Relaxed structures: Cu2CdSiTe4

The amount of W in Cu2CdSiTe4 was varied, by putting it in place of one Cu atom in cells of 40 and 16 atoms. In each cell the atoms and the lattice relaxed.

Cu2CdSiTe4 (I-42m), relaxed in r2SCAN+D3(BJ)-ATM:
{"group": "I-42m", "cell": {"a": 6.118, "c": 11.796}, "sites": [["Cd", "2a", 0, 0, 0], ["Cu", "4d", 0, 0.5, 0.25], ["Si", "2b", 0, 0, 0.5], ["Te", "8i", 0.2298, 0.2298, 0.6347]]}

W substituting for Cu in Cu2CdSiTe4 (I-42m), 10% W, relaxed in r2SCAN:
{"group": "I-4", "cell": {"a": 13.773, "c": 11.989}, "sites": [["Cd", "2c", 0, 0.5, 0.25], ["Cd", "8g", 0.0962, 0.2034, 0.746], ["Cu", "2b", 0, 0, 0.5], ["Cu", "8g", 0.0982, 0.6983, 0.4985], ["Cu", "8g", 0.1022, 0.7006, 0.9914], ["Si", "2d", 0, 0.5, 0.75], ["Si", "8g", 0.1, 0.2018, 0.2543], ["Te", "8g", 0.0441, 0.8453, 0.1137], ["Te", "8g", 0.0464, 0.3627, 0.8835], ["Te", "8g", 0.0568, 0.3417, 0.3873], ["Te", "8g", 0.0629, 0.8533, 0.613], ["Te", "8g", 0.2368, 0.249, 0.1183], ["W", "2a", 0, 0, 0]]}

W substituting for Cu in Cu2CdSiTe4 (I-42m), 10% W, relaxed in PBEsol:
{"group": "I-4", "cell": {"a": 13.639, "c": 11.912}, "sites": [["Cd", "2c", 0, 0.5, 0.25], ["Cd", "8g", 0.0959, 0.2037, 0.7454], ["Cu", "2b", 0, 0, 0.5], ["Cu", "8g", 0.0979, 0.698, 0.4985], ["Cu", "8g", 0.1023, 0.7011, 0.9903], ["Si", "2d", 0, 0.5, 0.75], ["Si", "8g", 0.0992, 0.2021, 0.2547], ["Te", "8g", 0.0456, 0.8453, 0.1128], ["Te", "8g", 0.0468, 0.3617, 0.8847], ["Te", "8g", 0.0571, 0.3433, 0.3891], ["Te", "8g", 0.0622, 0.853, 0.6114], ["Te", "8g", 0.2371, 0.2498, 0.1174], ["W", "2a", 0, 0, 0]]}

W substituting for Cu in Cu2CdSiTe4 (I-42m), 10% W, relaxed in r2SCAN+D3(BJ)-ATM:
{"group": "I-4", "cell": {"a": 13.709, "c": 11.922}, "sites": [["Cd", "2c", 0, 0.5, 0.25], ["Cd", "8g", 0.0963, 0.2032, 0.7459], ["Cu", "2b", 0, 0, 0.5], ["Cu", "8g", 0.0984, 0.6983, 0.4987], ["Cu", "8g", 0.102, 0.7005, 0.9914], ["Si", "2d", 0, 0.5, 0.75], ["Si", "8g", 0.0998, 0.202, 0.2543], ["Te", "8g", 0.0442, 0.8448, 0.1139], ["Te", "8g", 0.0465, 0.3625, 0.8835], ["Te", "8g", 0.0566, 0.3418, 0.3875], ["Te", "8g", 0.0629, 0.8534, 0.6129], ["Te", "8g", 0.2368, 0.249, 0.1181], ["W", "2a", 0, 0, 0]]}

W substituting for Cu in Cu2CdSiTe4 (I-42m), 25% W, relaxed in r2SCAN:
16
Lattice="-3.0858 3.0874 -6.072 3.0858 -3.0874 -6.072 -6.2017 -6.2047 0" pbc="T T T"
Te -4.59 -4.589 -10.459
Te -1.688 -1.647 -10.526
Cu -3.093 -0.007 -9.1
W -3.108 -6.197 -9.037
Cu -6.194 -3.11 -9.013
Te -1.496 -4.61 -7.757
Te 1.481 -1.58 -7.757
Te -4.782 -1.39 -7.711
Te -1.405 1.375 -7.711
Si -0.044 -6.155 -6.076
Cd -3.175 -2.981 -6.053
Si 0.029 -0.035 -6.076
Cd -3.012 2.966 -6.053
Te -1.413 -1.455 -4.454
Te -4.712 -4.719 -4.387
Cu -3.093 -0.007 -3.198

W substituting for Cu in Cu2CdSiTe4 (I-42m), 25% W, relaxed in PBEsol:
16
Lattice="-3.0638 3.0714 -6.0395 3.0638 -3.0714 -6.0395 -6.1136 -6.1286 0" pbc="T T T"
Te -4.557 -4.518 -10.415
Te -1.656 -1.625 -10.426
W -3.053 -6.132 -9.058
Cu -6.117 -3.061 -8.963
Cu -3.06 0.004 -9.043
Te -1.515 -4.558 -7.729
Te 1.522 -1.578 -7.729
Te -4.731 -1.361 -7.675
Te -1.389 1.368 -7.675
Si -0.034 -6.081 -6.045
Cd -3.129 -2.91 -6.019
Si 0.041 -0.055 -6.045
Cd -2.991 2.917 -6.019
Te -4.614 -4.675 -4.375
Te -1.4 -1.439 -4.387
Cu -3.06 0.004 -3.148

W substituting for Cu in Cu2CdSiTe4 (I-42m), 25% W, relaxed in r2SCAN+D3(BJ)-ATM:
16
Lattice="-3.0714 3.0724 -6.0339 3.0714 -3.0724 -6.0339 -6.1767 -6.1784 0" pbc="T T T"
Te -1.681 -1.638 -10.459
Te -4.573 -4.566 -10.396
W -3.097 -6.17 -8.973
Cu -6.168 -3.098 -8.964
Cu -3.08 -0.008 -9.04
Te -1.484 -4.582 -7.704
Te 1.468 -1.58 -7.704
Te -4.764 -1.384 -7.666
Te -1.395 1.368 -7.666
Si -0.047 -6.124 -6.038
Cd -3.165 -2.97 -6.015
Si 0.03 -0.037 -6.038
Cd -2.995 2.953 -6.015
Te -4.692 -4.702 -4.362
Te -1.407 -1.451 -4.426
Cu -3.08 -0.008 -3.179
